Relaxed structures: TaNb2Si2

Films of TaNb2Si2 were cut with (100) or (101) faces. Each has the bulk's composition, and bare surfaces. Indices refer to the conventional cell of the ordered crystal (P4/mbm). The in-plane lattice was held at the bulk's, and all atoms relaxed.

The (100) surface of TaNb2Si2 (P4/mbm), 13.4 Å film, relaxed in r2SCAN:
20
Lattice="6.7096 0 0 0 3.5021 0 0 0 25.3208" pbc="T T F"
Si 0.853 0 6.698
Nb 5.424 1.751 6.698
Ta 3.362 0 7.59
Si 5.876 0 8.465
Nb 1.131 1.751 8.849
Nb 4.53 1.751 9.846
Si 2.546 0 10.101
Ta 0.026 0 10.972
Si 4.226 0 11.837
Nb 2.22 1.751 12.135
Nb 5.574 1.751 13.186
Si 0.871 0 13.484
Ta 3.381 0 14.349
Si 5.901 0 15.22
Nb 1.176 1.751 15.475
Nb 4.485 1.751 16.472
Si 2.521 0 16.856
Ta 0.007 0 17.73
Si 4.208 0 18.623
Nb 2.069 1.751 18.623

The (100) surface of TaNb2Si2 (P4/mbm), 13.4 Å film, relaxed in PBEsol:
20
Lattice="6.6881 0 0 0 3.4713 0 0 0 25.3208" pbc="T T F"
Si 0.847 0 6.706
Nb 5.397 1.736 6.724
Ta 3.354 0 7.612
Si 5.86 0 8.486
Nb 1.128 1.736 8.853
Nb 4.514 1.736 9.853
Si 2.535 0 10.107
Ta 0.028 0 10.98
Si 4.217 0 11.841
Nb 2.218 1.736 12.136
Nb 5.562 1.736 13.185
Si 0.873 0 13.479
Ta 3.373 0 14.341
Si 5.879 0 15.213
Nb 1.17 1.736 15.468
Nb 4.472 1.736 16.468
Si 2.516 0 16.834
Ta 0.01 0 17.709
Si 4.191 0 18.615
Nb 2.053 1.736 18.596

The (101) surface of TaNb2Si2 (P4/mbm), 12.3 Å film, relaxed in r2SCAN:
40
Lattice="6.7096 0 0 0 7.5686 0 0 0 24.8321" pbc="T T F"
Si 0.963 2.199 6.56
Nb 4.616 5.823 6.707
Ta 3.431 2.942 7.202
Si 5.949 3.719 7.196
Nb 2.201 0.282 7.683
Si 2.391 5.22 7.855
Nb 5.554 1.169 8.031
Ta 6.677 5.922 8.583
Si 4.153 6.71 8.967
Nb 1.167 3.257 9.095
Nb 4.488 4.13 9.557
Si 0.81 0.623 9.711
Ta 3.335 1.384 10.071
Si 5.851 2.145 10.463
Nb 2.183 6.182 10.65
Nb 5.534 7.13 11.12
Si 2.496 3.616 11.253
Ta 6.691 4.363 11.641
Si 4.19 5.111 12.033
Nb 1.127 1.619 12.174
Nb 4.482 2.513 12.658
Si 0.835 6.59 12.799
Ta 3.336 7.337 13.191
Si 5.851 0.516 13.579
Nb 2.179 4.57 13.713
Nb 5.538 5.518 14.182
Si 2.496 1.987 14.369
Ta 6.69 2.748 14.761
Si 4.165 3.508 15.121
Nb 1.133 0.002 15.275
Nb 4.522 0.875 15.737
Si 0.798 4.991 15.865
Ta 3.322 5.779 16.25
Nb 2.199 2.963 16.801
Si 5.746 6.48 16.977
Nb 5.556 3.85 17.15
Si 2.594 0.413 17.636
Ta 0.077 1.19 17.63
Nb 1.261 5.878 18.125
Si 4.317 1.933 18.272

The (101) surface of TaNb2Si2 (P4/mbm), 12.3 Å film, relaxed in PBEsol:
40
Lattice="6.6881 0 0 0 7.5353 0 0 0 24.8321" pbc="T T F"
Si 0.959 2.168 6.602
Nb 4.597 5.786 6.748
Ta 3.423 2.898 7.238
Si 5.929 3.695 7.242
Nb 2.205 0.262 7.714
Si 2.374 5.175 7.866
Nb 5.537 1.151 8.062
Ta 6.658 5.886 8.613
Si 4.142 6.669 8.999
Nb 1.164 3.229 9.116
Nb 4.47 4.102 9.576
Si 0.811 0.611 9.729
Ta 3.325 1.368 10.092
Si 5.83 2.132 10.478
Nb 2.174 6.143 10.659
Nb 5.519 7.098 11.131
Si 2.485 3.592 11.259
Ta 6.668 4.341 11.646
Si 4.179 5.09 12.035
Nb 1.121 1.609 12.176
Nb 4.466 2.504 12.657
Si 0.835 6.559 12.797
Ta 3.324 7.308 13.186
Si 5.829 0.522 13.573
Nb 2.174 4.551 13.701
Nb 5.518 5.506 14.173
Si 2.486 1.982 14.354
Ta 6.669 2.745 14.74
Si 4.155 3.502 15.103
Nb 1.126 0.012 15.256
Nb 4.508 0.884 15.716
Si 0.798 4.98 15.833
Ta 3.314 5.763 16.219
Nb 2.193 2.962 16.77
Si 5.718 6.474 16.967
Nb 5.549 3.851 17.118
Si 2.585 0.418 17.59
Ta 0.079 1.216 17.594
Nb 1.253 5.862 18.084
Si 4.303 1.946 18.23
